Relaxed structures: HgCN2

Biaxial strain was applied to HgCN2 in the (001) plane. Positive strain is tensile. The atoms and the rest of the lattice relaxed, so that the only stress is the imposed one.

HgCN2 (P21/c), relaxed in r2SCAN+rVV10 (VASP):
{"group": "P2_1/c", "cell": {"a": 5.472, "b": 7.032, "c": 6.705, "beta": 110.91}, "sites": [["C", "4e", 0.4365, 0.1368, 0.2742], ["Hg", "4e", 0.0073, 0.6153, 0.7551], ["N", "4e", 0.186, 0.1371, 0.2036], ["N", "4e", 0.3307, 0.6342, 0.1677]]}

HgCN2 (P21/c), relaxed in rev-vdW-DF2 (VASP):
{"group": "P2_1/c", "cell": {"a": 5.512, "b": 7.057, "c": 6.839, "beta": 111.16}, "sites": [["C", "4e", 0.4354, 0.1353, 0.2757], ["Hg", "4e", 0.0066, 0.6169, 0.7538], ["N", "4e", 0.1848, 0.1357, 0.2041], ["N", "4e", 0.3324, 0.6324, 0.1657]]}

HgCN2 (P21/c), relaxed in optPBE-vdW (VASP):
{"group": "P2_1/c", "cell": {"a": 5.573, "b": 7.116, "c": 7.034, "beta": 111.29}, "sites": [["C", "4e", 0.4319, 0.1363, 0.2774], ["Hg", "4e", 0.006, 0.6161, 0.7525], ["N", "4e", 0.1826, 0.1365, 0.2041], ["N", "4e", 0.3381, 0.634, 0.1632]]}

HgCN2 (P21/c), -0.5% biaxial strain in the (001) plane, relaxed in r2SCAN+rVV10 (VASP):
{"group": "P2_1/c", "cell": {"a": 5.441, "b": 6.997, "c": 6.716, "beta": 109.96}, "sites": [["C", "4e", 0.4383, 0.1365, 0.2758], ["Hg", "4e", 0.0066, 0.6155, 0.7542], ["N", "4e", 0.188, 0.1369, 0.2], ["N", "4e", 0.3287, 0.6339, 0.1611]]}

HgCN2 (P21/c), -0.5% biaxial strain in the (001) plane, relaxed in rev-vdW-DF2 (VASP):
{"group": "P2_1/c", "cell": {"a": 5.479, "b": 7.021, "c": 6.849, "beta": 110.31}, "sites": [["C", "4e", 0.4376, 0.1347, 0.2771], ["Hg", "4e", 0.0058, 0.6172, 0.7528], ["N", "4e", 0.187, 0.1353, 0.2009], ["N", "4e", 0.3298, 0.6319, 0.1598]]}

HgCN2 (P21/c), -1% biaxial strain in the (001) plane, relaxed in r2SCAN+rVV10 (VASP):
{"group": "P2_1/c", "cell": {"a": 5.415, "b": 6.962, "c": 6.726, "beta": 109.16}, "sites": [["C", "4e", 0.44, 0.1367, 0.2771], ["Hg", "4e", 0.0062, 0.6154, 0.7535], ["N", "4e", 0.1902, 0.1371, 0.1971], ["N", "4e", 0.3272, 0.6343, 0.1558]]}

HgCN2 (P21/c), -1% biaxial strain in the (001) plane, relaxed in rev-vdW-DF2 (VASP):
{"group": "P2_1/c", "cell": {"a": 5.453, "b": 6.986, "c": 6.86, "beta": 109.61}, "sites": [["C", "4e", 0.4393, 0.1347, 0.2782], ["Hg", "4e", 0.0054, 0.6172, 0.7522], ["N", "4e", 0.1891, 0.1353, 0.1982], ["N", "4e", 0.3281, 0.6319, 0.1552]]}

HgCN2 (P21/c), -1.5% biaxial strain in the (001) plane, relaxed in r2SCAN+rVV10 (VASP):
{"group": "P2_1/c", "cell": {"a": 5.391, "b": 6.927, "c": 6.738, "beta": 108.46}, "sites": [["C", "4e", 0.4415, 0.1373, 0.2783], ["Hg", "4e", 0.0059, 0.6149, 0.753], ["N", "4e", 0.1925, 0.1376, 0.1947], ["N", "4e", 0.326, 0.6351, 0.151]]}

HgCN2 (P21/c), -1.5% biaxial strain in the (001) plane, relaxed in rev-vdW-DF2 (VASP):
{"group": "P2_1/c", "cell": {"a": 5.428, "b": 6.95, "c": 6.873, "beta": 108.97}, "sites": [["C", "4e", 0.4411, 0.135, 0.2794], ["Hg", "4e", 0.0051, 0.6169, 0.7518], ["N", "4e", 0.1914, 0.1356, 0.1961], ["N", "4e", 0.3265, 0.6325, 0.1507]]}

HgCN2 (P21/c), -1.5% biaxial strain in the (001) plane, relaxed in optPBE-vdW (VASP):
{"group": "P2_1/c", "cell": {"a": 5.487, "b": 7.01, "c": 7.065, "beta": 109.14}, "sites": [["C", "4e", 0.438, 0.1373, 0.2813], ["Hg", "4e", 0.0051, 0.6152, 0.7511], ["N", "4e", 0.1898, 0.1375, 0.1976], ["N", "4e", 0.332, 0.6356, 0.1492]]}

HgCN2 (P21/c), -1.5% biaxial strain in the (001) plane, other dimensions held, relaxed in r2SCAN+rVV10 (VASP):
{"group": "P2_1/c", "cell": {"a": 5.392, "b": 6.927, "c": 6.691, "beta": 110.68}, "sites": [["C", "4e", 0.4436, 0.1356, 0.2741], ["Hg", "4e", 0.0045, 0.615, 0.7521], ["N", "4e", 0.1907, 0.1372, 0.1937], ["N", "4e", 0.3201, 0.632, 0.1583]]}

HgCN2 (P21/c), -1.5% biaxial strain in the (001) plane, other dimensions held, relaxed in rev-vdW-DF2 (VASP):
{"group": "P2_1/c", "cell": {"a": 5.43, "b": 6.95, "c": 6.825, "beta": 110.86}, "sites": [["C", "4e", 0.4426, 0.1336, 0.2759], ["Hg", "4e", 0.0037, 0.6168, 0.751], ["N", "4e", 0.1897, 0.1355, 0.1952], ["N", "4e", 0.3217, 0.6297, 0.1567]]}
